Relaxed structures: W2STe3

In W2STe3, one S atom in 4 was replaced by P or Cl. All runs used one cell of 24 atoms, in which the atoms and the lattice relaxed.

W2STe3 (Pmn21), relaxed in r2SCAN+rVV10:
{"group": "Pmn2_1", "cell": {"a": 3.436, "b": 14.186, "c": 5.922}, "sites": [["S", "2a", 0, 0.3998, 0.1664], ["Te", "2a", 0, 0.1298, 0.8336], ["Te", "2a", 0, 0.6333, 0.1691], ["Te", "2a", 0, 0.8698, 0.8305], ["W", "2a", 0, 0.5001, 0.8346], ["W", "2a", 0, 0.9995, 0.1658]]}

W2STe3 (Pmn21), relaxed in rVV10:
{"group": "Pmn2_1", "cell": {"a": 3.492, "b": 14.207, "c": 6.012}, "sites": [["S", "2a", 0, 0.3987, 0.1654], ["Te", "2a", 0, 0.1319, 0.8347], ["Te", "2a", 0, 0.6354, 0.1685], ["Te", "2a", 0, 0.8676, 0.831], ["W", "2a", 0, 0.5002, 0.8337], ["W", "2a", 0, 0.9993, 0.1667]]}

P substituting for S in W2STe3 (Pmn21), 1 in 4, relaxed in r2SCAN+rVV10:
24
Lattice="-3.4571 -0.0075 -5.949 3.4571 -0.0075 -5.949 0 -14.015 -0.0189" pbc="T T T"
Te 0 -12.169 -10.927
W 0 -7.065 -10.935
Te 0 -1.82 -10.882
Te -1.726 -12.155 -7.929
Te 1.726 -12.155 -7.929
W -1.73 -7.054 -7.943
W 1.73 -7.054 -7.943
Te -1.729 -1.817 -7.929
Te 1.729 -1.817 -7.929
W 0 -14.004 -6.952
P 0 -8.432 -6.96
Te 0 -5.16 -6.966
Te 0 -12.157 -4.983
W 0 -7.045 -4.976
Te 0 -1.817 -4.934
W -1.725 -13.979 -3.976
W 1.725 -13.979 -3.976
Te -1.726 -8.921 -3.989
Te 1.726 -8.921 -3.989
S -1.745 -5.647 -3.984
S 1.745 -5.647 -3.984
W 0 -13.994 -1.005
S 0 -8.435 -1.014
Te 0 -5.145 -1.008

P substituting for S in W2STe3 (Pmn21), 1 in 4, relaxed in rVV10:
24
Lattice="-3.5114 -0.0046 -6.0393 3.5114 -0.0046 -6.0393 0 -14.0764 -0.0123" pbc="T T T"
Te 0 -12.199 -11.091
W 0 -7.082 -11.092
Te 0 -1.856 -11.051
W -1.754 -7.076 -8.055
W 1.754 -7.076 -8.055
Te -1.756 -1.853 -8.057
Te 1.756 -1.853 -8.057
Te -1.753 -12.186 -8.045
Te 1.753 -12.186 -8.045
W 0 -14.071 -7.055
P 0 -8.472 -7.056
Te 0 -5.145 -7.064
Te 0 -12.189 -5.057
W 0 -7.065 -5.046
Te 0 -1.857 -5.013
W -1.752 -14.044 -4.034
W 1.752 -14.044 -4.034
Te -1.753 -8.975 -4.042
Te 1.753 -8.975 -4.042
S -1.772 -5.651 -4.035
S 1.772 -5.651 -4.035
W 0 -14.063 -1.019
S 0 -8.476 -1.021
Te 0 -5.137 -1.016

Cl substituting for S in W2STe3 (Pmn21), 1 in 4, relaxed in r2SCAN+rVV10:
24
Lattice="-3.448 0.0085 -5.9562 3.448 0.0085 -5.9562 0 -14.1436 0.0219" pbc="T T T"
Te 0 -12.31 -10.899
W 0 -7.027 -10.875
Te 0 -1.838 -10.906
W -1.787 -7.038 -8.018
W 1.787 -7.038 -8.018
Te -1.724 -12.307 -7.901
Te 1.724 -12.307 -7.901
Te -1.723 -1.841 -7.947
Te 1.723 -1.841 -7.947
Cl 0 -8.479 -6.936
Te 0 -5.24 -6.933
W 0 -0.013 -6.944
Te 0 -12.318 -4.94
Te 0 -1.848 -4.95
W 0 -7.047 -4.837
Te -1.739 -8.964 -3.987
Te 1.739 -8.964 -3.987
S -1.717 -5.592 -3.96
S 1.717 -5.592 -3.96
W -1.724 -0.001 -3.964
W 1.724 -0.001 -3.964
S 0 -8.435 -0.975
Te 0 -5.167 -0.992
W 0 -0.022 -0.989

Cl substituting for S in W2STe3 (Pmn21), 1 in 4, relaxed in rVV10:
24
Lattice="-3.5041 0.0092 -6.0453 3.5041 0.0092 -6.0453 0 -14.1636 0.024" pbc="T T T"
Te 0 -12.292 -11.067
Te 0 -1.867 -11.072
W 0 -7.036 -11.038
W -1.824 -7.05 -8.125
W 1.824 -7.05 -8.125
Te -1.75 -1.87 -8.072
Te 1.75 -1.87 -8.072
Te -1.752 -12.288 -8.02
Te 1.752 -12.288 -8.02
W 0 -0.01 -7.055
Cl 0 -8.519 -7.035
Te 0 -5.221 -7.037
Te 0 -12.302 -5.019
Te 0 -1.879 -5.027
W 0 -7.057 -4.912
Te -1.765 -9.006 -4.041
Te 1.765 -9.006 -4.041
S -1.744 -5.59 -4.013
S 1.744 -5.59 -4.013
W -1.753 0.004 -4.028
W 1.753 0.004 -4.028
S 0 -8.474 -0.98
Te 0 -5.139 -0.998
W 0 -0.02 -1.01
